Relaxed structures: Ti4Al3

Shear strain was applied to Ti4Al3 between [1-100] and [0001]. The strain is the decrease of the right angle between them, in hundredths of a radian. Only the atoms relaxed in the strained cells.

Ti4Al3 (P6/mmm), relaxed in MS0 (VASP):
{"group": "P6/mmm", "cell": {"a": 5.149, "c": 4.975}, "sites": [["Al", "3g", 0, 0.5, 0.5], ["Ti", "2c", "1/3", "2/3", 0], ["Ti", "2e", 0, 0, 0.2337]]}

Ti4Al3 (P6/mmm), relaxed in HISS (our DFT code):
{"group": "P6/mmm", "cell": {"a": 5.113, "c": 4.918}, "sites": [["Al", "3g", 0, 0.5, 0.5], ["Ti", "2c", "1/3", "2/3", 0], ["Ti", "2e", 0, 0, 0.2287]]}

Ti4Al3 (P6/mmm), +1.5% shear strain between [1-100] and [0001], relaxed in r2SCAN (our DFT code):
{"group": "C2/m", "cell": {"a": 8.917, "b": 5.148, "c": 4.932, "beta": 90.86}, "sites": [["Al", "2d", 0, 0.5, 0.5], ["Al", "4f", 0.25, 0.25, 0.5], ["Ti", "4i", 0.0006, 0, 0.7699], ["Ti", "4i", 0.1667, 0.5, 0]]}

Ti4Al3 (P6/mmm), +1.5% shear strain between [1-100] and [0001], relaxed in PBEsol (our DFT code):
{"group": "C2/m", "cell": {"a": 8.887, "b": 5.131, "c": 4.881, "beta": 90.86}, "sites": [["Al", "2d", 0, 0.5, 0.5], ["Al", "4f", 0.25, 0.25, 0.5], ["Ti", "4i", 0.0007, 0, 0.7705], ["Ti", "4i", 0.1667, 0.5, 0]]}

Ti4Al3 (P6/mmm), +1.5% shear strain between [1-100] and [0001], relaxed in LDA (VASP):
{"group": "C2/m", "cell": {"a": 8.823, "b": 5.094, "c": 4.82, "beta": 90.86}, "sites": [["Al", "2d", 0, 0.5, 0.5], ["Al", "4f", 0.25, 0.25, 0.5], ["Ti", "4i", 0.0006, 0, 0.7714], ["Ti", "4i", 0.1667, 0.5, 0]]}

Ti4Al3 (P6/mmm), +1.5% shear strain between [1-100] and [0001], relaxed in MS0 (VASP):
{"group": "C2/m", "cell": {"a": 8.918, "b": 5.149, "c": 4.976, "beta": 90.86}, "sites": [["Al", "2d", 0, 0.5, 0.5], ["Al", "4f", 0.25, 0.25, 0.5], ["Ti", "4i", 0.0011, 0, 0.7663], ["Ti", "4i", 0.1667, 0.5, 0]]}

Ti4Al3 (P6/mmm), +1.5% shear strain between [1-100] and [0001], relaxed in HSE06 (our DFT code):
{"group": "C2/m", "cell": {"a": 8.888, "b": 5.132, "c": 4.934, "beta": 90.86}, "sites": [["Al", "2d", 0, 0.5, 0.5], ["Al", "4f", 0.25, 0.25, 0.5], ["Ti", "4i", 0.0005, 0, 0.7709], ["Ti", "4i", 0.1667, 0.5, 0]]}

Ti4Al3 (P6/mmm), +1.5% shear strain between [1-100] and [0001], relaxed in HISS (our DFT code):
{"group": "C2/m", "cell": {"a": 8.857, "b": 5.113, "c": 4.919, "beta": 90.86}, "sites": [["Al", "2d", 0, 0.5, 0.5], ["Al", "4f", 0.25, 0.25, 0.5], ["Ti", "4i", 0.0005, 0, 0.7712], ["Ti", "4i", 0.1667, 0.5, 0]]}

Ti4Al3 (P6/mmm), +3% shear strain between [1-100] and [0001], relaxed in r2SCAN (our DFT code):
{"group": "C2/m", "cell": {"a": 8.918, "b": 5.148, "c": 4.932, "beta": 91.72}, "sites": [["Al", "2d", 0, 0.5, 0.5], ["Al", "4f", 0.25, 0.25, 0.5], ["Ti", "4i", 0.0012, 0, 0.7698], ["Ti", "4i", 0.1667, 0.5, 0]]}

Ti4Al3 (P6/mmm), +3% shear strain between [1-100] and [0001], relaxed in PBEsol (our DFT code):
{"group": "C2/m", "cell": {"a": 8.888, "b": 5.131, "c": 4.881, "beta": 91.72}, "sites": [["Al", "2d", 0, 0.5, 0.5], ["Al", "4f", 0.25, 0.25, 0.5], ["Ti", "4i", 0.0013, 0, 0.7704], ["Ti", "4i", 0.1668, 0.5, 0]]}

Ti4Al3 (P6/mmm), +3% shear strain between [1-100] and [0001], relaxed in LDA (VASP):
{"group": "C2/m", "cell": {"a": 8.824, "b": 5.094, "c": 4.82, "beta": 91.72}, "sites": [["Al", "2d", 0, 0.5, 0.5], ["Al", "4f", 0.25, 0.25, 0.5], ["Ti", "4i", 0.0013, 0, 0.7713], ["Ti", "4i", 0.1668, 0.5, 0]]}

Ti4Al3 (P6/mmm), +3% shear strain between [1-100] and [0001], relaxed in MS0 (VASP):
{"group": "C2/m", "cell": {"a": 8.919, "b": 5.149, "c": 4.976, "beta": 91.72}, "sites": [["Al", "2d", 0, 0.5, 0.5], ["Al", "4f", 0.25, 0.25, 0.5], ["Ti", "4i", 0.0022, 0, 0.7663], ["Ti", "4i", 0.1667, 0.5, 0.0002]]}

Ti4Al3 (P6/mmm), +3% shear strain between [1-100] and [0001], relaxed in HSE06 (our DFT code):
{"group": "C2/m", "cell": {"a": 8.889, "b": 5.132, "c": 4.934, "beta": 91.72}, "sites": [["Al", "2d", 0, 0.5, 0.5], ["Al", "4f", 0.25, 0.25, 0.5], ["Ti", "4i", 0.0011, 0, 0.7708], ["Ti", "4i", 0.1667, 0.5, 0]]}

Ti4Al3 (P6/mmm), +3% shear strain between [1-100] and [0001], relaxed in HISS (our DFT code):
{"group": "C2/m", "cell": {"a": 8.858, "b": 5.113, "c": 4.919, "beta": 91.72}, "sites": [["Al", "2d", 0, 0.5, 0.5], ["Al", "4f", 0.25, 0.25, 0.5], ["Ti", "4i", 0.0009, 0, 0.7711], ["Ti", "4i", 0.1667, 0.5, 0]]}

Ti4Al3 (P6/mmm), +4.5% shear strain between [1-100] and [0001], relaxed in r2SCAN (our DFT code):
{"group": "C2/m", "cell": {"a": 8.919, "b": 5.148, "c": 4.933, "beta": 92.58}, "sites": [["Al", "2d", 0, 0.5, 0.5], ["Al", "4f", 0.25, 0.25, 0.5], ["Ti", "4i", 0.0018, 0, 0.7697], ["Ti", "4i", 0.1668, 0.5, 0]]}

Ti4Al3 (P6/mmm), +4.5% shear strain between [1-100] and [0001], relaxed in PBEsol (our DFT code):
{"group": "C2/m", "cell": {"a": 8.889, "b": 5.131, "c": 4.882, "beta": 92.58}, "sites": [["Al", "2d", 0, 0.5, 0.5], ["Al", "4f", 0.25, 0.25, 0.5], ["Ti", "4i", 0.002, 0, 0.7702], ["Ti", "4i", 0.1669, 0.5, 0]]}

Ti4Al3 (P6/mmm), +4.5% shear strain between [1-100] and [0001], relaxed in LDA (VASP):
{"group": "C2/m", "cell": {"a": 8.825, "b": 5.094, "c": 4.821, "beta": 92.58}, "sites": [["Al", "2d", 0, 0.5, 0.5], ["Al", "4f", 0.25, 0.25, 0.5], ["Ti", "4i", 0.002, 0, 0.7711], ["Ti", "4i", 0.1669, 0.5, 0]]}

Ti4Al3 (P6/mmm), +4.5% shear strain between [1-100] and [0001], relaxed in MS0 (VASP):
{"group": "C2/m", "cell": {"a": 8.92, "b": 5.149, "c": 4.977, "beta": 92.58}, "sites": [["Al", "2d", 0, 0.5, 0.5], ["Al", "4f", 0.25, 0.25, 0.5], ["Ti", "4i", 0.0031, 0, 0.7662], ["Ti", "4i", 0.1667, 0.5, 0.0007]]}

Ti4Al3 (P6/mmm), +4.5% shear strain between [1-100] and [0001], relaxed in HSE06 (our DFT code):
{"group": "C2/m", "cell": {"a": 8.89, "b": 5.132, "c": 4.935, "beta": 92.58}, "sites": [["Al", "2d", 0, 0.5, 0.5], ["Al", "4f", 0.25, 0.25, 0.5], ["Ti", "4i", 0.0016, 0, 0.7707], ["Ti", "4i", 0.1668, 0.5, 0]]}

Ti4Al3 (P6/mmm), +4.5% shear strain between [1-100] and [0001], relaxed in HISS (our DFT code):
{"group": "C2/m", "cell": {"a": 8.859, "b": 5.113, "c": 4.92, "beta": 92.58}, "sites": [["Al", "2d", 0, 0.5, 0.5], ["Al", "4f", 0.25, 0.25, 0.5], ["Ti", "4i", 0.0014, 0, 0.7709], ["Ti", "4i", 0.1668, 0.5, 0]]}
